Crystal record: ZnGe2 (Fm-3m)

This crystal was modelled from ZnSn2 (Fm-3m) by replacing Sn by Ge.

The geometry is from r2SCAN (our DFT code, 500 eV cutoff) under symmetry constraints. Values from PBEsol (our DFT code) follow a separate relaxation.

Computing times, on virtual CPUs of a shared AMD EPYC server
Method | k-points | One run
r2SCAN (our DFT code) | 11×11×11 | 14 s on 1 CPU
PBEsol (our DFT code) | 11×11×11 | 11 s on 1 CPU
mBEEF (VASP) | 11×11×11 | not given
r2SCAN+rVV10 (our DFT code) | 11×11×11 | 14 s on 1 CPU
HSE06 (our DFT code) | 9×9×9 | 25 s on 4 CPUs
RPA@r2SCAN (VASP) | n/a | not given
One run is the wall time to compute the 3-atom cell from scratch, at fixed geometry with those k-points, plus any analysis of its bands, orbitals and charges, which differs between methods. The RPA's time for a cell covers about twenty starts of its program, on the primitive cell and several k-meshes, which count as one run.

A machine-learned potential finds that this structure, once disturbed, distorts and gains at least 9 meV per atom. The plasma energy is the unscreened one, from the bands' slopes on the Fermi surface, which was sampled on a fine grid of its own, and not on the k-mesh. It is not the plasmon's energy, which is shifted by transitions between bands. Among metals that have been measured, Drude fits to optical data mostly come within 10% of such values for simple and noble metals. They are up to about 40% lower for transition metals and their compounds, and lower still for strongly correlated ones. The product ρλ of resistivity and mean free path follows from the Fermi surface alone, which was sampled on a fine grid of its own, and not on the k-mesh. It assumes one mean free path λ for all electrons, and gives neither ρ nor λ by itself. The smaller it is, the less resistivity a thin film's or wire's surfaces add. As a guide to real films it is rough: among metals that have been measured, fits to resistivity against thickness match it for some, and are larger for most, at times tenfold.

The crystal is cubic (Fm-3m). Its primitive cell in extended XYZ format, in Å:
3
Lattice="0 3.062 3.062 3.062 0 3.062 3.062 3.062 0" pbc="T T T"
Zn 0 0 0
Ge 1.531 1.531 1.531
Ge 4.593 4.593 4.593

Property | Method and value
Formation energy (eV/atom) | r2SCAN gives 0.319, PBEsol gives 0.201
Volume per atom (Å³) | r2SCAN gives 19.14, PBEsol gives 18.85
Drude plasma energy (mean over directions), in eV | r2SCAN gives 9.10, PBEsol gives 9.06
Resistivity times mean free path, ρλ (mean over directions), in 10⁻¹⁶ Ω m² | r2SCAN gives 8.75, PBEsol gives 8.27

It has no band gap in r2SCAN, and the states at the Fermi level are mainly Ge p. It has none in HSE06 either.

At 0 K, the hybrid HSE06 in our DFT code finds it unstable, with imaginary vibration at the zone centre (down to 44i cm⁻¹). In r2SCAN it is unstable against its elements. The RPA's numerical error is about 5 meV per atom in a crystal with a clear gap and 15 in one without, or at times three times that, so it doesn't resolve smaller differences. In RPA@r2SCAN (VASP), at the r2SCAN geometry, this crystal's formation energy from the elements is 0.368 eV/atom.